Relaxed structures: PdCuZn2

In PdCuZn2, every Pd atom was replaced by Li, Ag or Au. Each began in the structure of PdCuZn2, and the atoms and the lattice relaxed within its symmetry.

PdCuZn2 (Pmmn), relaxed in PBEsol (our DFT code):
{"group": "Pmmn", "origin": 2, "cell": {"a": 4.32, "b": 5.376, "c": 4.507}, "sites": [["Cu", "2b", 0.25, 0.75, 0.1862], ["Pd", "2a", 0.25, 0.25, 0.1822], ["Zn", "4e", 0.25, 0.0005, 0.6861]]}

PdCuZn2 (Pmmn), relaxed in optB86b-vdW (VASP):
{"group": "Pmmn", "origin": 2, "cell": {"a": 4.365, "b": 5.436, "c": 4.545}, "sites": [["Cu", "2b", 0.25, 0.75, 0.1867], ["Pd", "2a", 0.25, 0.25, 0.1838], ["Zn", "4e", 0.25, 0.0005, 0.6875]]}

PdCuZn2 (Pmmn), relaxed in vdW-DF2 (VASP):
{"group": "Pmmn", "origin": 2, "cell": {"a": 4.553, "b": 5.722, "c": 4.713}, "sites": [["Cu", "2b", 0.25, 0.75, 0.1926], ["Pd", "2a", 0.25, 0.25, 0.1905], ["Zn", "4e", 0.25, 0.0007, 0.695]]}

PdCuZn2 (Pmmn), relaxed in r2SCAN+SOC (our DFT code):
{"group": "Pmmn", "origin": 2, "cell": {"a": 4.339, "b": 5.433, "c": 4.504}, "sites": [["Cu", "2b", 0.25, 0.75, 0.1902], ["Pd", "2a", 0.25, 0.25, 0.1859], ["Zn", "4e", 0.25, 0.0004, 0.6896]]}

PdCuZn2 (Pmmn), relaxed in HSE06 (our DFT code):
{"group": "Pmmn", "origin": 2, "cell": {"a": 4.383, "b": 5.522, "c": 4.528}, "sites": [["Cu", "2b", 0.25, 0.75, 0.192], ["Pd", "2a", 0.25, 0.25, 0.1932], ["Zn", "4e", 0.25, 0.0005, 0.6958]]}

PdCuZn2 (Pmmn), relaxed in AM05 (SIESTA):
{"group": "Pmmn", "origin": 2, "cell": {"a": 4.287, "b": 5.41, "c": 4.451}, "sites": [["Cu", "2b", 0.25, 0.75, 0.1935], ["Pd", "2a", 0.25, 0.25, 0.1845], ["Zn", "4e", 0.25, 0.5, 0.6878]]}

LiCuZn2 (started in Immm), relaxed in PBEsol (our DFT code):
{"group": "I4/mmm", "cell": {"a": 4.123, "c": 5.911}, "sites": [["Cu", "2b", 0, 0, 0.5], ["Li", "2a", 0, 0, 0], ["Zn", "4d", 0, 0.5, 0.25]]}

LiCuZn2 (Immm), relaxed in vdW-DF2 (VASP):
{"group": "Immm", "cell": {"a": 4.394, "b": 4.401, "c": 6.143}, "sites": [["Cu", "2c", 0, 0, 0.5], ["Li", "2a", 0, 0, 0], ["Zn", "4j", 0, 0.5, 0.2503]]}

LiCuZn2 (Immm), relaxed in r2SCAN+SOC (our DFT code):
{"group": "Immm", "cell": {"a": 4.142, "b": 4.144, "c": 5.938}, "sites": [["Cu", "2b", 0, 0.5, 0.5], ["Li", "2d", 0, 0.5, 0], ["Zn", "4i", 0, 0, 0.2495]]}

LiCuZn2 (started in Immm), relaxed in HSE06 (our DFT code):
{"group": "I4/mmm", "cell": {"a": 4.27, "c": 5.857}, "sites": [["Cu", "2b", 0, 0, 0.5], ["Li", "2a", 0, 0, 0], ["Zn", "4d", 0, 0.5, 0.25]]}

LiCuZn2 (Immm), relaxed in AM05 (SIESTA):
{"group": "Immm", "cell": {"a": 4.098, "b": 4.098, "c": 5.819}, "sites": [["Cu", "2b", 0, 0.5, 0.5], ["Li", "2d", 0, 0.5, 0], ["Zn", "4i", 0, 0, 0.2499]]}

AgCuZn2 (Pmmn), relaxed in PBEsol (our DFT code):
{"group": "Pmmn", "origin": 2, "cell": {"a": 4.33, "b": 5.426, "c": 4.695}, "sites": [["Ag", "2a", 0.25, 0.25, 0.1566], ["Cu", "2b", 0.25, 0.75, 0.1947], ["Zn", "4e", 0.25, 0.0011, 0.6681]]}

AgCuZn2 (Pmmn), relaxed in optB86b-vdW (VASP):
{"group": "Pmmn", "origin": 2, "cell": {"a": 4.365, "b": 5.492, "c": 4.758}, "sites": [["Ag", "2a", 0.25, 0.25, 0.1549], ["Cu", "2b", 0.25, 0.75, 0.1965], ["Zn", "4e", 0.25, 0.0012, 0.6679]]}

AgCuZn2 (Pmmn), relaxed in vdW-DF2 (VASP):
{"group": "Pmmn", "origin": 2, "cell": {"a": 4.513, "b": 5.765, "c": 5.155}, "sites": [["Ag", "2a", 0.25, 0.25, 0.1326], ["Cu", "2b", 0.25, 0.75, 0.2306], ["Zn", "4e", 0.25, 0.0028, 0.6646]]}

AgCuZn2 (Pmmn), relaxed in r2SCAN+SOC (our DFT code):
{"group": "Pmmn", "origin": 2, "cell": {"a": 4.346, "b": 5.46, "c": 4.736}, "sites": [["Ag", "2a", 0.25, 0.25, 0.1539], ["Cu", "2b", 0.25, 0.75, 0.1984], ["Zn", "4e", 0.25, 0.0015, 0.6669]]}

AgCuZn2 (Pmmn), relaxed in HSE06 (our DFT code) (doubtful: it relaxed to a cell whose proportions differ from the given one's by over 8%):
{"group": "Pmmn", "origin": 2, "cell": {"a": 4.434, "b": 5.797, "c": 4.543}, "sites": [["Ag", "2a", 0.25, 0.25, 0.1926], ["Cu", "2b", 0.25, 0.75, 0.2076], ["Zn", "4e", 0.25, 0.5, 0.6982]]}

AgCuZn2 (Pmmn), relaxed in AM05 (SIESTA):
{"group": "Pmmn", "origin": 2, "cell": {"a": 4.33, "b": 5.374, "c": 4.639}, "sites": [["Ag", "2a", 0.25, 0.25, 0.1575], ["Cu", "2b", 0.25, 0.75, 0.1899], ["Zn", "4e", 0.25, 0.0001, 0.6662]]}

AuCuZn2 (Pmmn), relaxed in r2SCAN (our DFT code):
{"group": "Pmmn", "origin": 2, "cell": {"a": 4.399, "b": 5.586, "c": 4.59}, "sites": [["Au", "2a", 0.25, 0.25, 0.1841], ["Cu", "2b", 0.25, 0.75, 0.1907], ["Zn", "4e", 0.25, 0.0005, 0.6872]]}

AuCuZn2 (Pmmn), relaxed in PBEsol (our DFT code):
{"group": "Pmmn", "origin": 2, "cell": {"a": 4.362, "b": 5.465, "c": 4.651}, "sites": [["Au", "2a", 0.25, 0.25, 0.1717], ["Cu", "2b", 0.25, 0.75, 0.1853], ["Zn", "4e", 0.25, 0.0014, 0.6764]]}

AuCuZn2 (Pmmn), relaxed in vdW-DF2 (VASP):
{"group": "Pmmn", "origin": 2, "cell": {"a": 4.557, "b": 5.8, "c": 5.029}, "sites": [["Au", "2a", 0.25, 0.25, 0.1552], ["Cu", "2b", 0.25, 0.75, 0.2125], ["Zn", "4e", 0.25, 0.0016, 0.6756]]}

AuCuZn2 (Pmmn), relaxed in r2SCAN+SOC (our DFT code):
{"group": "Pmmn", "origin": 2, "cell": {"a": 4.394, "b": 5.572, "c": 4.588}, "sites": [["Au", "2a", 0.25, 0.25, 0.1852], ["Cu", "2b", 0.25, 0.75, 0.1885], ["Zn", "4e", 0.25, 0.0009, 0.6874]]}

AuCuZn2 (Pmmn), relaxed in AM05 (SIESTA):
{"group": "Pmmn", "origin": 2, "cell": {"a": 4.349, "b": 5.44, "c": 4.587}, "sites": [["Au", "2a", 0.25, 0.25, 0.1722], ["Cu", "2b", 0.25, 0.75, 0.1893], ["Zn", "4e", 0.25, 0.0002, 0.6767]]}

AgCuZn2 (Pmmn), held on the lattice of PdCuZn2, relaxed in r2SCAN (our DFT code):
{"group": "Pmmn", "origin": 2, "cell": {"a": 4.339, "b": 5.43, "c": 4.507}, "sites": [["Ag", "2a", 0.25, 0.25, 0.1717], ["Cu", "2b", 0.25, 0.75, 0.1973], ["Zn", "4e", 0.25, 0.5005, 0.6795]]}

AgCuZn2 (Pmmn), held on the lattice of PdCuZn2, relaxed in PBEsol (our DFT code):
{"group": "Pmmn", "origin": 2, "cell": {"a": 4.32, "b": 5.376, "c": 4.507}, "sites": [["Ag", "2a", 0.25, 0.25, 0.168], ["Cu", "2b", 0.25, 0.75, 0.1923], ["Zn", "4e", 0.25, 0.5006, 0.6755]]}

AgCuZn2 (Pmmn), held on the lattice of PdCuZn2, relaxed in vdW-DF2 (VASP):
{"group": "Pmmn", "origin": 2, "cell": {"a": 4.559, "b": 5.696, "c": 4.73}, "sites": [["Ag", "2a", 0.25, 0.25, 0.1617], ["Cu", "2b", 0.25, 0.75, 0.1991], ["Zn", "4e", 0.25, 0.5016, 0.6743]]}

AgCuZn2 (Pmmn), held on the lattice of PdCuZn2, relaxed in r2SCAN+SOC (our DFT code):
{"group": "Pmmn", "origin": 2, "cell": {"a": 4.339, "b": 5.432, "c": 4.506}, "sites": [["Ag", "2a", 0.25, 0.25, 0.1721], ["Cu", "2b", 0.25, 0.75, 0.1974], ["Zn", "4e", 0.25, 0.5005, 0.6798]]}

AgCuZn2 (Pmmn), held on the lattice of PdCuZn2, relaxed in HSE06 (our DFT code):
{"group": "Pmmn", "origin": 2, "cell": {"a": 4.382, "b": 5.521, "c": 4.528}, "sites": [["Ag", "2a", 0.25, 0.25, 0.1824], ["Cu", "2b", 0.25, 0.75, 0.1999], ["Zn", "4e", 0.25, 0.5001, 0.6885]]}

AgCuZn2 (Pmmn), held on the lattice of PdCuZn2, relaxed in AM05 (SIESTA):
{"group": "Pmmn", "origin": 2, "cell": {"a": 4.286, "b": 5.411, "c": 4.45}, "sites": [["Ag", "2a", 0.25, 0.25, 0.1731], ["Cu", "2b", 0.25, 0.75, 0.1976], ["Zn", "4e", 0.25, 0.5004, 0.6795]]}
